Relaxed structures: Fe3NiN

In Fe3NiN, every Fe atom was replaced by Al or Mn. Each began in the structure of Fe3NiN, and the atoms and the lattice relaxed within its symmetry.

Mn3NiN (Pm-3m), spin-polarized, relaxed in PBEsol (Quantum ESPRESSO):
{"group": "Pm-3m", "cell": {"a": 3.729}, "sites": [["Mn", "3c", 0, 0.5, 0.5], ["N", "1b", 0.5, 0.5, 0.5], ["Ni", "1a", 0, 0, 0]]}

Al3NiN (Pm-3m), held on the lattice of Fe3NiN, spin-polarized, relaxed in PBEsol (Quantum ESPRESSO):
{"group": "Pm-3m", "cell": {"a": 3.711}, "sites": [["Al", "3c", 0, 0.5, 0.5], ["N", "1b", 0.5, 0.5, 0.5], ["Ni", "1a", 0, 0, 0]]}
